TiNbCo2 (Pmm2)

TiNbCo2 was built from TiTaCo2 (Pmm2; itself made from Ti by substitution) by replacing Ta by Nb.

VASP relaxed the cell in PBE, with PBE PAW potentials (Ti_sv, Co, Nb_sv), a 500 eV cutoff, Gaussian smearing of 0.1 eV. A copy was also relaxed with the machine-learned potential SevenNet-0.

Computing times, on virtual CPUs of a shared server
Method | k-points | One run
PBE (VASP) | 13×8×8 | not given
TPSS (Quantum ESPRESSO) | 13×8×8 | 8.2 min on 8 CPUs
SevenNet-0 | n/a | under 1 s on 1 CPU
One run is the wall time to compute the 4-atom cell from scratch, at fixed geometry with those k-points, plus any analysis of its bands, orbitals and charges, which differs between methods.

A machine-learned potential finds that this structure, once disturbed, distorts and gains at least 35 meV per atom. The density of states is a broadened average over interpolated bands, and can be 20% or more from the value at the Fermi level itself. The properties listed below are for a state with no moment on Co. The Fermi velocity is from interpolated bands, which at times puts it 10 to 20% too low.

data_TiNbCo2
_symmetry_space_group_name_H-M 'Pmm2'
_symmetry_Int_Tables_number 25
_cell_length_a 2.788
_cell_length_b 4.243
_cell_length_c 4.639
_cell_angle_alpha 90
_cell_angle_beta 90
_cell_angle_gamma 90
loop_
_atom_site_label
_atom_site_fract_x
_atom_site_fract_y
_atom_site_fract_z
Ti1 0 0.5 0.2613
Co1 0.5 0.5 0.8224
Co2 0.5 0 0.2021
Nb1 0 0 0.7141

At 0 K, SevenNet-0 finds it unstable against strain.

Property | PBE | SevenNet-0
Formation energy (eV/atom) | −0.228 | −0.240
Volume per atom (Å³) | 13.72 | 13.90
Density of states at E_F (states/eV per atom) | 0.97 | n/a
Mean Fermi velocity (10⁵ m/s) | 2.5 | n/a

It has no band gap in PBE.